Relaxed structures: Ni2GeSi

The amount of Co in Ni2GeSi was varied, by putting it in place of one Si atom in cells of 32 and 16 atoms. In each cell the atoms and the lattice relaxed.

Co substituting for Si in Ni2GeSi (Pmc21), 12.5% Co, spin-polarized, relaxed in PBE:
32
Lattice="0 5.8323 5.384 0 -5.806 5.3555 6.6287 0.0131 5.3698" pbc="T T T"
Si 1.657 0.867 4.379
Ni 1.657 -2.51 5.295
Ni 3.366 -0.349 5.357
Ni 1.657 3.275 5.393
Ge 0.031 -3.858 6.338
Ge 3.284 -3.858 6.338
Ge 0 1.875 6.376
Ge 3.314 1.875 6.376
Si 4.911 -0.995 7.029
Si 1.657 4.876 7.035
Co 1.657 -0.86 7.176
Ni 3.377 -5.488 8.048
Ni 4.915 -3.24 8.027
Ni 1.657 2.533 8.025
Ni 5.028 2.579 8.041
Ni 1.657 -3.387 8.093
Ni 6.566 0.331 8.062
Ni 3.477 0.442 8.207
Ge 6.615 -1.916 9.008
Ge 0.102 -1.833 8.968
Ge 3.213 -1.833 8.968
Ge 3.328 3.903 9.023
Si 1.657 0.965 9.685
Si 4.927 -4.758 9.759
Si 5.016 1.061 9.774
Ni 4.932 -2.514 10.689
Ni 6.577 -0.336 10.726
Ni 5.011 3.305 10.703
Ni 3.339 -0.304 10.793
Ni 6.604 5.516 10.807
Si 5.032 -0.982 12.399
Ni 6.466 0.455 13.577

Co substituting for Si in Ni2GeSi (Pmc21), 25% Co, spin-polarized, relaxed in PBE:
16
Lattice="-3.2671 -0.0207 -5.3944 3.2671 -0.0207 -5.3944 3.2671 -5.8725 -0.0224" pbc="T T T"
Ni 1.634 -3.357 -8.183
Ni 3.481 -5.517 -8
Ge -0.057 -1.904 -7.191
Si 1.634 -4.911 -6.575
Si 4.901 -4.956 -6.245
Ni 1.634 -2.558 -5.538
Ni -1.634 -2.649 -5.403
Ni -0.142 -0.362 -5.39
Ni 3.409 -0.362 -5.39
Ge 0.086 -3.979 -4.406
Ge 3.181 -3.979 -4.406
Si -1.634 -1.081 -3.732
Co 1.634 -0.915 -3.616
Ni 3.053 -5.496 -2.606
Ni 1.634 -3.382 -2.617
Ge 0.057 -1.884 -1.797
